Relaxed structures: SrFBr

A uniaxial stress strained SrFBr along [110]. Positive strain is tensile. Indices refer to the conventional cell of the ordered crystal (P4/nmm). The atoms and the rest of the lattice relaxed, so that the only stress is the imposed one.

SrFBr (P4/nmm), relaxed in PBE (VASP):
{"group": "P4/nmm", "origin": 2, "cell": {"a": 4.247, "c": 7.56}, "sites": [["Br", "2c", 0.25, 0.25, 0.3509], ["F", "2a", 0.25, 0.75, 0], ["Sr", "2c", 0.25, 0.25, 0.8163]]}

SrFBr (P4/nmm), -1% uniaxial strain along [110], relaxed in PBE (VASP):
{"group": "Cmme", "cell": {"a": 5.946, "b": 6.002, "c": 7.638}, "sites": [["Br", "4g", 0, 0.25, 0.3502], ["F", "4a", 0.25, 0, 0], ["Sr", "4g", 0, 0.25, 0.817]]}

SrFBr (P4/nmm), -1% uniaxial strain along [110], relaxed in r2SCAN (GPAW):
{"group": "Cmme", "cell": {"a": 5.904, "b": 5.958, "c": 7.518}, "sites": [["Br", "4g", 0, 0.25, 0.3496], ["F", "4a", 0.25, 0, 0], ["Sr", "4g", 0, 0.25, 0.8167]]}

SrFBr (P4/nmm), -2% uniaxial strain along [110], relaxed in PBE (VASP):
{"group": "Cmme", "cell": {"a": 5.886, "b": 5.996, "c": 7.73}, "sites": [["Br", "4g", 0, 0.25, 0.3492], ["F", "4a", 0.25, 0, 0], ["Sr", "4g", 0, 0.25, 0.818]]}

SrFBr (P4/nmm), -2% uniaxial strain along [110], relaxed in r2SCAN (GPAW):
{"group": "Cmme", "cell": {"a": 5.844, "b": 5.947, "c": 7.622}, "sites": [["Br", "4g", 0, 0.25, 0.3487], ["F", "4a", 0.25, 0, 0], ["Sr", "4g", 0, 0.25, 0.8177]]}

SrFBr (P4/nmm), -3% uniaxial strain along [110], relaxed in PBE (VASP) (doubtful):
{"group": "Cmme", "cell": {"a": 5.826, "b": 5.987, "c": 7.849}, "sites": [["Br", "4g", 0, 0.25, 0.3475], ["F", "4a", 0.25, 0, 0], ["Sr", "4g", 0, 0.25, 0.8196]]}

SrFBr (P4/nmm), -3% uniaxial strain along [110], relaxed in r2SCAN (GPAW):
{"group": "Cmme", "cell": {"a": 5.784, "b": 5.932, "c": 7.749}, "sites": [["Br", "4g", 0, 0.25, 0.3473], ["F", "4a", 0.25, 0, 0], ["Sr", "4g", 0, 0.25, 0.8192]]}

SrFBr (P4/nmm), -3% uniaxial strain along [110], other dimensions held, relaxed in PBE (VASP):
{"group": "Cmme", "cell": {"a": 5.826, "b": 6.006, "c": 7.559}, "sites": [["Br", "4g", 0, 0.25, 0.3532], ["F", "4a", 0.25, 0, 0], ["Sr", "4g", 0, 0.25, 0.8145]]}

SrFBr (P4/nmm), -3% uniaxial strain along [110], other dimensions held, relaxed in r2SCAN (GPAW):
{"group": "Cmme", "cell": {"a": 5.784, "b": 5.963, "c": 7.443}, "sites": [["Br", "4g", 0, 0.25, 0.3522], ["F", "4a", 0.25, 0, 0], ["Sr", "4g", 0, 0.25, 0.8144]]}
